Relaxed structures: CdZn2Te3

In CdZn2Te3, one Zn atom in 12 (site 1 of 2) was replaced by Al, Cu or In. All runs used one cell of 36 atoms, in which the atoms and the lattice relaxed.

CdZn2Te3 (P63mc), relaxed in r2SCAN:
{"group": "P6_3mc", "cell": {"a": 4.407, "c": 21.925}, "sites": [["Cd", "2b", "1/3", "2/3", 0.9976], ["Te", "2b", "1/3", "2/3", 0.2088], ["Te", "2b", "1/3", "2/3", 0.5494], ["Te", "2b", "1/3", "2/3", 0.8689], ["Zn", "2b", "1/3", "2/3", 0.33], ["Zn", "2b", "1/3", "2/3", 0.6702]]}

Al substituting for Zn (site 1 of 2) in CdZn2Te3 (P63mc), 1 in 12, spin-polarized, relaxed in r2SCAN:
{"group": "P31m", "cell": {"a": 7.699, "c": 21.799}, "sites": [["Al", "1a", 0, 0, 0.1683], ["Cd", "1a", 0, 0, 0.5038], ["Cd", "2b", "1/3", "2/3", 0.5024], ["Cd", "3c", 0, 0.6676, 0.9998], ["Te", "1a", 0, 0, 0.2915], ["Te", "1a", 0, 0, 0.6326], ["Te", "1a", 0, 0, 0.9501], ["Te", "2b", "1/3", "2/3", 0.2926], ["Te", "2b", "1/3", "2/3", 0.6317], ["Te", "2b", "1/3", "2/3", 0.9509], ["Te", "3c", 0, 0.6628, 0.1315], ["Te", "3c", 0, 0.6661, 0.7919], ["Te", "3c", 0, 0.6679, 0.4511], ["Zn", "1a", 0, 0, 0.8268], ["Zn", "2b", "1/3", "2/3", 0.1722], ["Zn", "2b", "1/3", "2/3", 0.8277], ["Zn", "3c", 0, 0.6632, 0.3302], ["Zn", "3c", 0, 0.666, 0.6693]]}

Al substituting for Zn (site 1 of 2) in CdZn2Te3 (P63mc), 1 in 12, spin-polarized, relaxed in PBEsol:
{"group": "P31m", "cell": {"a": 7.633, "c": 21.583}, "sites": [["Al", "1a", 0, 0, 0.168], ["Cd", "1a", 0, 0, 0.5039], ["Cd", "2b", "1/3", "2/3", 0.5025], ["Cd", "3c", 0, 0.6675, 0.9999], ["Te", "1a", 0, 0, 0.2921], ["Te", "1a", 0, 0, 0.6328], ["Te", "1a", 0, 0, 0.9502], ["Te", "2b", "1/3", "2/3", 0.2929], ["Te", "2b", "1/3", "2/3", 0.6317], ["Te", "2b", "1/3", "2/3", 0.9509], ["Te", "3c", 0, 0.6611, 0.1312], ["Te", "3c", 0, 0.6662, 0.7919], ["Te", "3c", 0, 0.668, 0.4515], ["Zn", "1a", 0, 0, 0.8267], ["Zn", "2b", "1/3", "2/3", 0.1722], ["Zn", "2b", "1/3", "2/3", 0.8275], ["Zn", "3c", 0, 0.6636, 0.3302], ["Zn", "3c", 0, 0.666, 0.6691]]}

Cu substituting for Zn (site 1 of 2) in CdZn2Te3 (P63mc), 1 in 12, relaxed in r2SCAN:
{"group": "P31m", "cell": {"a": 7.597, "c": 21.927}, "sites": [["Cd", "1a", 0, 0, 0.5025], ["Cd", "2b", "1/3", "2/3", 0.5023], ["Cd", "3c", 0, 0.6663, 0.0053], ["Cu", "1a", 0, 0, 0.1692], ["Te", "1a", 0, 0, 0.2878], ["Te", "1a", 0, 0, 0.6311], ["Te", "1a", 0, 0, 0.9511], ["Te", "2b", "1/3", "2/3", 0.2903], ["Te", "2b", "1/3", "2/3", 0.631], ["Te", "2b", "1/3", "2/3", 0.951], ["Te", "3c", 0, 0.6667, 0.7914], ["Te", "3c", 0, 0.6669, 0.4497], ["Te", "3c", 0, 0.674, 0.1324], ["Zn", "1a", 0, 0, 0.8309], ["Zn", "2b", "1/3", "2/3", 0.1679], ["Zn", "2b", "1/3", "2/3", 0.8307], ["Zn", "3c", 0, 0.6666, 0.6704], ["Zn", "3c", 0, 0.6706, 0.3279]]}

Cu substituting for Zn (site 1 of 2) in CdZn2Te3 (P63mc), 1 in 12, relaxed in PBEsol:
{"group": "P31m", "cell": {"a": 7.525, "c": 21.727}, "sites": [["Cd", "1a", 0, 0, 0.5027], ["Cd", "2b", "1/3", "2/3", 0.5024], ["Cd", "3c", 0, 0.6663, 0.0058], ["Cu", "1a", 0, 0, 0.169], ["Te", "1a", 0, 0, 0.2873], ["Te", "1a", 0, 0, 0.6311], ["Te", "1a", 0, 0, 0.9513], ["Te", "2b", "1/3", "2/3", 0.29], ["Te", "2b", "1/3", "2/3", 0.6309], ["Te", "2b", "1/3", "2/3", 0.9514], ["Te", "3c", 0, 0.6666, 0.7915], ["Te", "3c", 0, 0.6669, 0.4496], ["Te", "3c", 0, 0.6755, 0.1327], ["Zn", "1a", 0, 0, 0.831], ["Zn", "2b", "1/3", "2/3", 0.1671], ["Zn", "2b", "1/3", "2/3", 0.8308], ["Zn", "3c", 0, 0.6665, 0.6703], ["Zn", "3c", 0, 0.6706, 0.3276]]}

In substituting for Zn (site 1 of 2) in CdZn2Te3 (P63mc), 1 in 12, relaxed in r2SCAN:
{"group": "P31m", "cell": {"a": 7.711, "c": 21.962}, "sites": [["Cd", "1a", 0, 0, 0.5017], ["Cd", "2b", "1/3", "2/3", 0.5035], ["Cd", "3c", 0, 0.6615, 0.9992], ["In", "1a", 0, 0, 0.1652], ["Te", "1a", 0, 0, 0.2981], ["Te", "1a", 0, 0, 0.6307], ["Te", "1a", 0, 0, 0.9529], ["Te", "2b", "1/3", "2/3", 0.2932], ["Te", "2b", "1/3", "2/3", 0.6321], ["Te", "2b", "1/3", "2/3", 0.9481], ["Te", "3c", 0, 0.6349, 0.1283], ["Te", "3c", 0, 0.6651, 0.4525], ["Te", "3c", 0, 0.6683, 0.7909], ["Zn", "1a", 0, 0, 0.8308], ["Zn", "2b", "1/3", "2/3", 0.1731], ["Zn", "2b", "1/3", "2/3", 0.8271], ["Zn", "3c", 0, 0.6634, 0.3318], ["Zn", "3c", 0, 0.6681, 0.6694]]}

In substituting for Zn (site 1 of 2) in CdZn2Te3 (P63mc), 1 in 12, relaxed in PBEsol:
{"group": "P31m", "cell": {"a": 7.651, "c": 21.709}, "sites": [["Cd", "1a", 0, 0, 0.5023], ["Cd", "2b", "1/3", "2/3", 0.5039], ["Cd", "3c", 0, 0.6624, 0.9985], ["In", "1a", 0, 0, 0.1658], ["Te", "1a", 0, 0, 0.2984], ["Te", "1a", 0, 0, 0.6312], ["Te", "1a", 0, 0, 0.9524], ["Te", "2b", "1/3", "2/3", 0.2936], ["Te", "2b", "1/3", "2/3", 0.6325], ["Te", "2b", "1/3", "2/3", 0.9481], ["Te", "3c", 0, 0.6377, 0.1282], ["Te", "3c", 0, 0.6654, 0.4529], ["Te", "3c", 0, 0.6681, 0.7912], ["Zn", "1a", 0, 0, 0.8295], ["Zn", "2b", "1/3", "2/3", 0.1731], ["Zn", "2b", "1/3", "2/3", 0.8262], ["Zn", "3c", 0, 0.663, 0.3319], ["Zn", "3c", 0, 0.6679, 0.6691]]}
